Relaxed structures: Zr2PtPdGa2

One point defect at a time was put into Zr2PtPdGa2: Ga vacancy (next to 3 Pt); Zr vacancy; Pt-on-Zr antisite. The perfect cell has 36 atoms. Its lattice was held, and the atoms relaxed.

Zr2PtPdGa2 (P-6m2), relaxed in r2SCAN:
{"group": "P-6m2", "cell": {"a": 4.465, "c": 5.961}, "sites": [["Ga", "1c", "1/3", "2/3", 0], ["Ga", "1f", "2/3", "1/3", 0.5], ["Pd", "1e", "2/3", "1/3", 0], ["Pt", "1d", "1/3", "2/3", 0.5], ["Zr", "2g", 0, 0, 0.2512]]}

A neutral Ga vacancy (next to 3 Pt) in Zr2PtPdGa2 (P-6m2), 36-atom cell, relaxed in r2SCAN:
{"group": "P-62m", "cell": {"a": 7.733, "c": 11.922}, "sites": [["Ga", "1b", 0, 0, 0.5], ["Ga", "2c", "1/3", "2/3", 0], ["Ga", "2d", "1/3", "2/3", 0.5], ["Ga", "6i", 0, 0.3398, 0.2457], ["Pd", "2e", 0, 0, 0.2663], ["Pd", "4h", "1/3", "2/3", 0.2405], ["Pt", "3f", 0, 0.3412, 0], ["Pt", "3g", 0, 0.3334, 0.5], ["Zr", "6i", 0, 0.6655, 0.3722], ["Zr", "6i", 0, 0.6921, 0.118]]}

A neutral Ga vacancy (next to 3 Pt) in Zr2PtPdGa2 (P-6m2), 36-atom cell, relaxed in PBEsol:
{"group": "P-62m", "cell": {"a": 7.727, "c": 11.616}, "sites": [["Ga", "1a", 0, 0, 0], ["Ga", "2c", "1/3", "2/3", 0], ["Ga", "2d", "1/3", "2/3", 0.5], ["Ga", "6i", 0, 0.6616, 0.2528], ["Pd", "2e", 0, 0, 0.2371], ["Pd", "4h", "1/3", "2/3", 0.2589], ["Pt", "3f", 0, 0.6675, 0], ["Pt", "3g", 0, 0.6603, 0.5], ["Zr", "6i", 0, 0.3119, 0.3812], ["Zr", "6i", 0, 0.3347, 0.1277]]}

A neutral Zr vacancy in Zr2PtPdGa2 (P-6m2), 36-atom cell, relaxed in r2SCAN:
{"group": "P31m", "cell": {"a": 7.733, "c": 11.922}, "sites": [["Ga", "3c", 0, 0.3192, 0.2263], ["Ga", "3c", 0, 0.3328, 0.7621], ["Ga", "3c", 0, 0.6697, 0.4944], ["Ga", "3c", 0, 0.6756, 0.0217], ["Pd", "3c", 0, 0.3333, 0.5021], ["Pd", "3c", 0, 0.3343, 0.9953], ["Pt", "3c", 0, 0.6632, 0.2582], ["Pt", "3c", 0, 0.6693, 0.7362], ["Zr", "1a", 0, 0, 0.3566], ["Zr", "1a", 0, 0, 0.6277], ["Zr", "1a", 0, 0, 0.8913], ["Zr", "2b", "1/3", "2/3", 0.1296], ["Zr", "2b", "1/3", "2/3", 0.3732], ["Zr", "2b", "1/3", "2/3", 0.6254], ["Zr", "2b", "1/3", "2/3", 0.8768]]}

A neutral Zr vacancy in Zr2PtPdGa2 (P-6m2), 36-atom cell, relaxed in PBEsol:
{"group": "P31m", "cell": {"a": 7.727, "c": 11.616}, "sites": [["Ga", "3c", 0, 0.3274, 0.985], ["Ga", "3c", 0, 0.3305, 0.5031], ["Ga", "3c", 0, 0.6669, 0.2421], ["Ga", "3c", 0, 0.6779, 0.768], ["Pd", "3c", 0, 0.6664, 0.0031], ["Pd", "3c", 0, 0.6667, 0.5001], ["Pt", "3c", 0, 0.3313, 0.2577], ["Pt", "3c", 0, 0.3362, 0.7439], ["Zr", "1a", 0, 0, 0.1098], ["Zr", "1a", 0, 0, 0.3721], ["Zr", "1a", 0, 0, 0.642], ["Zr", "2b", "1/3", "2/3", 0.1238], ["Zr", "2b", "1/3", "2/3", 0.3762], ["Zr", "2b", "1/3", "2/3", 0.6258], ["Zr", "2b", "1/3", "2/3", 0.8704]]}

A neutral Pt-on-Zr antisite in Zr2PtPdGa2 (P-6m2), 36-atom cell, relaxed in r2SCAN:
{"group": "P31m", "cell": {"a": 7.733, "c": 11.922}, "sites": [["Ga", "3c", 0, 0.3277, 0.234], ["Ga", "3c", 0, 0.3358, 0.7604], ["Ga", "3c", 0, 0.6661, 0.4932], ["Ga", "3c", 0, 0.6694, 0.0167], ["Pd", "3c", 0, 0.3277, 0.9979], ["Pd", "3c", 0, 0.3308, 0.5041], ["Pt", "1a", 0, 0, 0.1188], ["Pt", "3c", 0, 0.6697, 0.2531], ["Pt", "3c", 0, 0.6716, 0.7412], ["Zr", "1a", 0, 0, 0.3652], ["Zr", "1a", 0, 0, 0.6251], ["Zr", "1a", 0, 0, 0.8795], ["Zr", "2b", "1/3", "2/3", 0.1275], ["Zr", "2b", "1/3", "2/3", 0.3721], ["Zr", "2b", "1/3", "2/3", 0.626], ["Zr", "2b", "1/3", "2/3", 0.8791]]}

A neutral Pt-on-Zr antisite in Zr2PtPdGa2 (P-6m2), 36-atom cell, relaxed in PBEsol:
{"group": "P31m", "cell": {"a": 7.727, "c": 11.616}, "sites": [["Ga", "3c", 0, 0.3328, 0.9899], ["Ga", "3c", 0, 0.3338, 0.5046], ["Ga", "3c", 0, 0.6649, 0.2438], ["Ga", "3c", 0, 0.6697, 0.7601], ["Pd", "3c", 0, 0.669, 0.4975], ["Pd", "3c", 0, 0.6718, 0.9994], ["Pt", "1a", 0, 0, 0.8803], ["Pt", "3c", 0, 0.3296, 0.2533], ["Pt", "3c", 0, 0.3302, 0.7499], ["Zr", "1a", 0, 0, 0.1212], ["Zr", "1a", 0, 0, 0.3747], ["Zr", "1a", 0, 0, 0.6334], ["Zr", "2b", "1/3", "2/3", 0.1234], ["Zr", "2b", "1/3", "2/3", 0.3745], ["Zr", "2b", "1/3", "2/3", 0.6262], ["Zr", "2b", "1/3", "2/3", 0.8734]]}
